Relaxed structures: InSb

Films of InSb with (110) faces were cut to different thicknesses. Each has the bulk's composition, and bare surfaces. The in-plane lattice was held at the bulk's, and all atoms relaxed.

The (110) surface of InSb (Cmcm), 4.3 Å film, relaxed in PBEsol (VASP):
12
Lattice="17.2734 0 0 0 4.3347 0 0 0 16.7716" pbc="T T F"
Sb 10.069 1.159 6.836
Sb 15.841 1.159 6.836
In 4.318 1.16 7.199
Sb 12.955 1.159 7.617
In 1.415 1.16 7.924
In 7.222 1.16 7.924
In 10.052 3.326 8.848
In 15.858 3.326 8.848
Sb 4.318 3.327 9.155
In 12.955 3.326 9.572
Sb 1.432 3.327 9.936
Sb 7.204 3.327 9.936

The (110) surface of InSb (Cmcm), 8.7 Å film, relaxed in PBEsol (VASP):
24
Lattice="17.2734 0 0 0 4.3347 0 0 0 21.0996" pbc="T T F"
In 4.318 4.106 6.514
Sb 10.233 0.789 7.002
Sb 15.678 0.789 7.002
In 1.378 0.938 7.622
In 7.259 0.938 7.622
Sb 12.955 2.063 7.791
Sb 4.318 1.957 8.747
In 9.792 2.994 8.883
In 16.118 2.994 8.883
Sb 1.83 3.174 9.827
Sb 6.807 3.174 9.827
In 12.955 4.325 9.831
In 4.318 0.312 11.269
Sb 10.467 1.464 11.273
Sb 15.444 1.464 11.273
In 1.155 1.643 12.217
In 7.481 1.643 12.217
Sb 12.955 2.681 12.353
Sb 4.318 2.574 13.308
In 10.014 3.7 13.478
In 15.896 3.7 13.478
Sb 1.596 3.848 14.097
Sb 7.041 3.848 14.097
In 12.955 0.532 14.586

The (110) surface of InSb (Cmcm), 13.0 Å film, relaxed in PBEsol (VASP):
36
Lattice="17.2734 0 0 0 4.3347 0 0 0 25.4275" pbc="T T F"
In 4.318 0.486 6.582
Sb 10.274 0.86 6.903
Sb 15.636 0.86 6.903
In 1.407 1.383 7.743
In 7.229 1.383 7.743
Sb 12.955 1.604 8.04
Sb 4.318 2.681 8.769
In 9.949 3.027 8.806
In 15.961 3.027 8.806
Sb 1.423 3.68 9.989
Sb 7.213 3.68 9.989
In 12.955 3.914 10.119
In 4.318 0.594 10.898
Sb 10.136 0.742 11.088
Sb 15.774 0.742 11.088
In 1.41 1.705 12.187
In 7.227 1.705 12.187
Sb 12.955 1.979 12.397
Sb 4.318 2.81 13.03
In 10.046 3.084 13.24
In 15.864 3.084 13.24
Sb 1.499 4.047 14.339
Sb 7.138 4.047 14.339
In 12.955 4.195 14.529
In 4.318 0.875 15.308
Sb 10.06 1.109 15.439
Sb 15.85 1.109 15.439
In 1.313 1.762 16.621
In 7.324 1.762 16.621
Sb 12.955 2.108 16.659
Sb 4.318 3.185 17.387
In 10.044 3.406 17.685
In 15.866 3.406 17.685
Sb 1.637 3.929 18.525
Sb 6.999 3.929 18.525
In 12.955 4.303 18.846
